Computed properties of Cr2P2O7 (P21/c)

Cr2P2O7 was derived from Co2P2O7 (P21/c) by replacing Co by Cr.

Method
The geometry is from r2SCAN (VASP, 520 eV cutoff) under symmetry constraints. Single-point runs followed with the hybrid HSE06 (VASP). Values from PBEsol (VASP) follow a separate relaxation.

Computing times, on virtual CPUs of a shared Intel Xeon server
Method | k-points | One run
r2SCAN (VASP) | 5×2×4 | not given
PBEsol (VASP) | 5×2×4 | not given
HSE06 (VASP) | 3×1×2 | not given
PBEsol+DMFT (w2dynamics) | 8×6×4 | 16 min on 8 CPUs
One run is the wall time to compute the 22-atom cell from scratch, at fixed geometry with those k-points, plus any analysis of its bands, orbitals and charges, which differs between methods. DMFT's k-points and times are for primitive cells, which can have fewer atoms, and one run covers its bands and all the iterations of its loop.

The formation energy's elemental references include orthorhombic P. Bulk Cr2P2O7 was computed with parallel spins. At its relaxed geometry under PBEsol, the lower of two antiparallel starts ends within 15 meV per magnetic atom, so the true order is left open.

Properties
Property | Method and value
Band gap (eV) | r2SCAN gives 1.32, HSE06 gives 3.90, PBEsol gives 0.75
Formation energy (eV/atom) | r2SCAN gives −2.286, PBEsol gives −1.966
Spin moment per atom (μB) | r2SCAN gives 0.73, HSE06 gives 0.73, PBEsol gives 0.73
Volume per atom (Å³) | r2SCAN gives 11.55, PBEsol gives 11.53

In r2SCAN the valence edge is mainly Cr d; the conduction edge is mainly Cr d. Dynamical mean-field theory (PBEsol+DMFT in w2dynamics; U = 5.7 eV and J = 0.7 eV on Cr d; a static U of 8 eV on O p and 2 eV on P p) describes the paramagnet at 600 K. Such results depend on U and J. The paramagnet is an insulator, but the Monte Carlo doesn't settle the size of its gap. It has unscreened d moments of up to 3.9 μB.

Stability
At 0 K, the machine-learned potential PET-OMat-S finds it unstable, with imaginary vibration in a supercell of 44 atoms (down to 38i cm⁻¹).

Structure
data_Cr2P2O7
_symmetry_space_group_name_H-M 'P21/c'
_symmetry_Int_Tables_number 14
_cell_length_a 4.566
_cell_length_b 10.257
_cell_length_c 5.555
_cell_angle_alpha 90
_cell_angle_beta 102.42
_cell_angle_gamma 90
loop_
_atom_site_label
_atom_site_fract_x
_atom_site_fract_y
_atom_site_fract_z
O1 0 0 0
O2 0.1257 0.8176 0.2946
O3 0.2869 0.4776 0.1676
O4 0.3616 0.1831 0.0153
P1 0.1333 0.4009 0.336
Cr1 0.5804 0.1604 0.3804

Cr has 6 O at 2.01 to 2.70 Å; P has 4 O at 1.51 to 1.57 Å.